Tetragonal Hf2RuN3 from first principles

This crystal was built from Hf2TiN3 (I4/mmm; itself made from HfN by substitution) by replacing Ti by Ru.

Method
Structure relaxed by PBE in the program VASP. Also run on that structure: TPSS (VASP). Relaxed separately: the machine-learned potential PET-OMat-S.

Computing times, on virtual CPUs of a shared server
Method | k-points | One run
PBE (VASP) | 12×12×12 | 91 s on 2 CPUs
TPSS (VASP) | 12×12×12 | 5.7 min on 2 CPUs
PET-OMat-S | n/a | under 1 s on 1 CPU
One run is the wall time to compute the 6-atom cell from scratch, at fixed geometry with those k-points, plus any analysis of its bands, orbitals and charges, which differs between methods.

The density of states is a broadened average over interpolated bands, and can be 20% or more from the value at the Fermi level itself.

Structure
The crystal is tetragonal (I4/mmm). Its primitive cell in POSCAR format:
Hf2RuN3
1.0
3.1787 0 0
0 3.1787 0
1.5893 -1.5893 6.6943
N Ru Hf
3 1 2
Direct
0.8318 0.1682 0.3365
0.1682 0.8318 0.6635
0.5 0.5 0
0 0 0
0.3461 0.6539 0.3078
0.6539 0.3461 0.6922

Properties
Method | Formation energy (eV/atom) | Volume per atom (Å³) | Bulk modulus (GPa) | Density of states at E_F (states/eV per atom)
PBE | −1.079 | 11.27 | n/a | 0.35
PET-OMat-S | −1.142 | 11.24 | 245 | n/a
TPSS | n/a | n/a | n/a | 0.26

It has no band gap in PBE, and the states at the Fermi level are mainly Ru d.

Stability
At 0 K, PET-OMat-S finds no imaginary vibration in a supercell of 24 atoms.